Relaxed structures: Zn5CdSiO8

In Zn5CdSiO8, every Cd atom was replaced by Mg, Cu or Hg. Each began in the structure of Zn5CdSiO8, and the atoms and the lattice relaxed within its symmetry.

Zn5CdSiO8 (Immm), relaxed in r2SCAN (VASP):
{"group": "Immm", "cell": {"a": 5.962, "b": 6.193, "c": 8.604}, "sites": [["Cd", "2d", 0, 0.5, 0], ["O", "4i", 0, 0, 0.2147], ["O", "4j", 0, 0.5, 0.2607], ["O", "8n", 0.2182, 0.2032, 0], ["Si", "2a", 0, 0, 0], ["Zn", "2b", 0, 0.5, 0.5], ["Zn", "8k", 0.25, 0.25, 0.25]]}

MgZn5SiO8 (Immm), relaxed in PBEsol (VASP):
{"group": "Immm", "cell": {"a": 5.956, "b": 5.965, "c": 8.427}, "sites": [["Mg", "2b", 0, 0.5, 0.5], ["O", "4i", 0, 0, 0.2158], ["O", "4j", 0, 0.5, 0.2524], ["O", "8n", 0.2177, 0.2146, 0], ["Si", "2a", 0, 0, 0], ["Zn", "2d", 0, 0.5, 0], ["Zn", "8k", 0.25, 0.25, 0.25]]}

Zn5CuSiO8 (Immm), spin-polarized, relaxed in PBEsol (VASP):
{"group": "Immm", "cell": {"a": 5.777, "b": 6.0, "c": 8.689}, "sites": [["Cu", "2b", 0, 0.5, 0.5], ["O", "4i", 0, 0, 0.2115], ["O", "4j", 0, 0.5, 0.2288], ["O", "8n", 0.2255, 0.209, 0], ["Si", "2a", 0, 0, 0], ["Zn", "2d", 0, 0.5, 0], ["Zn", "8k", 0.25, 0.25, 0.25]]}

Zn5HgSiO8 (Immm), unstable to distortion according to a learned potential, relaxed in PBEsol (VASP):
{"group": "Immm", "cell": {"a": 5.956, "b": 6.254, "c": 8.697}, "sites": [["Hg", "2d", 0, 0.5, 0], ["O", "4i", 0, 0, 0.2143], ["O", "4j", 0, 0.5, 0.2667], ["O", "8n", 0.22, 0.1995, 0], ["Si", "2a", 0, 0, 0], ["Zn", "2b", 0, 0.5, 0.5], ["Zn", "8k", 0.25, 0.25, 0.25]]}

MgZn5SiO8 (Immm), held on the lattice of Zn5CdSiO8, relaxed in r2SCAN (VASP):
{"group": "Immm", "cell": {"a": 5.962, "b": 6.193, "c": 8.604}, "sites": [["Mg", "2d", 0, 0.5, 0], ["O", "4i", 0, 0, 0.2125], ["O", "4j", 0, 0.5, 0.2426], ["O", "8n", 0.2149, 0.2116, 0], ["Si", "2a", 0, 0, 0], ["Zn", "2b", 0, 0.5, 0.5], ["Zn", "8k", 0.25, 0.25, 0.25]]}

MgZn5SiO8 (Immm), held on the lattice of Zn5CdSiO8, relaxed in PBEsol (VASP):
{"group": "Immm", "cell": {"a": 5.961, "b": 6.186, "c": 8.599}, "sites": [["Mg", "2d", 0, 0.5, 0], ["O", "4i", 0, 0, 0.2132], ["O", "4j", 0, 0.5, 0.2434], ["O", "8n", 0.2153, 0.2121, 0], ["Si", "2a", 0, 0, 0], ["Zn", "2b", 0, 0.5, 0.5], ["Zn", "8k", 0.25, 0.25, 0.25]]}
